NaAgCl2 (P-4m2)

NaAgCl2 was built from LiAgCl2 (P-4m2) by replacing Li by Na. Relaxed with PBEsol (GPAW) in place of PBEsol (our DFT code), this cell has proportions that differ by 2%, so its geometry is uncertain.

Method
PBEsol: plane-wave DFT (our DFT code), gave the structure
HSE06: hybrid DFT (Quantum ESPRESSO), at the PBEsol geometry
MGGAC: meta-GGA DFT (VASP), at the PBEsol geometry
M05-2X: hybrid DFT (VASP), at the PBEsol geometry

Computing times, on virtual CPUs of a shared AMD EPYC server
Method | k-points | One run
PBEsol (our DFT code) | 7×7×5 | 18 s on 1 CPU
MGGAC (VASP) | 7×7×5 | not given
M05-2X (VASP) | 4×4×3 | not given
HSE06 (Quantum ESPRESSO) | 4×4×3 | not given
RPA@r2SCAN (VASP) | n/a | not given
One run is the wall time to compute the 4-atom cell from scratch, at fixed geometry with those k-points, plus any analysis of its bands, orbitals and charges, which differs between methods. The RPA's time for a cell covers about twenty starts of its program, on the primitive cell and several k-meshes, which count as one run.

MGGAC is a meta-GGA whose exchange comes from a model hole and depends on the kinetic energy density alone. M05-2X is a global hybrid meta-GGA of the Minnesota family, with many parameters that were fitted to molecules. M05-2X typically makes a semiconductor's gap 2.1 eV too wide.

Properties
Property | Method and value
Band gap (eV) | PBEsol gives 2.34, HSE06 gives 3.83, MGGAC gives 3.20, M05-2X gives 6.66
Formation energy (eV/atom) | PBEsol gives −1.088
Volume per atom (Å³) | PBEsol gives 27.09
Mean static permittivity | PBEsol gives 4.9
Bulk modulus (GPa) | PBEsol gives 22
Harmonic-mean electron mass (m_e) | PBEsol gives 0.395, MGGAC gives 0.440
Mean electronic permittivity | PBEsol gives 2.95
Shear modulus (GPa) | PBEsol gives 3
Debye temperature from elasticity (K) | PBEsol gives 107
Highest TO phonon at Γ (cm⁻¹) | PBEsol gives 210

In PBEsol the gap is nearly direct; the valence edge is mainly Ag d and Cl p. Local-orbital PBEsol in the program CP2K has no result, as it relaxes the crystal to another structure. r2SCAN in the program VASP has no result, as it relaxes the crystal to another structure. The cohesive energies that follow leave out zero-point motion and spin-orbit coupling. Auxiliary-field quantum Monte Carlo (AFQMC, in our DFT code with VASP) gives a cohesive energy of 2.97 ± 0.05 eV/atom at the PBEsol geometry, while PBEsol gives 2.95, r2SCAN gives 2.90, Hartree-Fock gives 2.09 and the RPA on Hartree-Fock's orbitals gives 2.78.

Stability
At 0 K, PBEsol finds no imaginary vibration at the zone centre. The RPA's numerical error is about 5 meV per atom in a crystal with a clear gap and 15 in one without, or at times three times that, so it doesn't resolve smaller differences. In RPA@r2SCAN (VASP), at the PBEsol geometry and so with some strain energy, this crystal's formation energy from the elements is −1.284 eV/atom.

Structure
data_NaAgCl2
_symmetry_space_group_name_H-M 'P-4m2'
_symmetry_Int_Tables_number 115
_cell_length_a 4.403
_cell_length_b 4.403
_cell_length_c 5.588
_cell_angle_alpha 90
_cell_angle_beta 90
_cell_angle_gamma 90
loop_
_atom_site_label
_atom_site_fract_x
_atom_site_fract_y
_atom_site_fract_z
Na1 0 0 0
Cl1 0 0.5 0.2679
Ag1 0.5 0.5 0.5

Na has 4 Cl at 2.66 Å; Ag has 4 Cl at 2.56 Å.